Hf2NCl (Pmm2)

Hf2NCl was modelled from Hf2PCl (Pmm2; itself made from TaS by substitution) by replacing P by N.

Structure relaxed by r2SCAN in the program VASP. Relaxed separately: PBE (GPAW), the machine-learned potential PET-OMAD-S and LAK (VASP).

Computing times, on virtual CPUs of a shared server
Method | k-points | One run
r2SCAN (VASP) | 11×11×7 | not given
PBE (GPAW) | 11×11×7 | 3.4 min on 2 CPUs
LAK (VASP) | 11×11×7 | not given
PET-OMAD-S | n/a | under 1 s on 1 CPU
One run is the wall time to compute the 4-atom cell from scratch, at fixed geometry with those k-points, plus any analysis of its bands, orbitals and charges, which differs between methods.

The density of states is a broadened average over interpolated bands, and can be 20% or more from the value at the Fermi level itself. The Fermi velocity is from interpolated bands, which at times puts it 10 to 20% too low.

The crystal is orthorhombic (Pmm2). Its primitive cell in extended XYZ format, in Å:
4
Lattice="3.2029 0 0 0 3.1792 0 0 0 5.7093" pbc="T T T"
N 0 1.59 0.01
Cl 1.601 1.59 2.892
Hf 0 0 1.657
Hf 1.601 0 4.956

Property | Method and value
Formation energy (eV/atom) | r2SCAN gives −1.106, PBE gives −0.870, PET-OMAD-S gives −1.124, LAK gives −0.964
Volume per atom (Å³) | r2SCAN gives 14.53, PBE gives 14.90, PET-OMAD-S gives 14.35, LAK gives 15.07
Bulk modulus (GPa) | PET-OMAD-S gives 158
Density of states at E_F (states/eV per atom) | r2SCAN gives 0.13, PBE gives 0.17, LAK gives 0.13
Shear modulus (GPa) | PET-OMAD-S gives 91
Debye temperature from elasticity (K) | PET-OMAD-S gives 379
Highest phonon at Γ (cm⁻¹) | PET-OMAD-S gives 435
Mean Fermi velocity (10⁵ m/s) | PBE gives 3.7

It has no band gap in r2SCAN, and the states at the Fermi level are mainly Hf d.

At 0 K, local-orbital PBE in the program CP2K finds no imaginary vibration at the zone centre.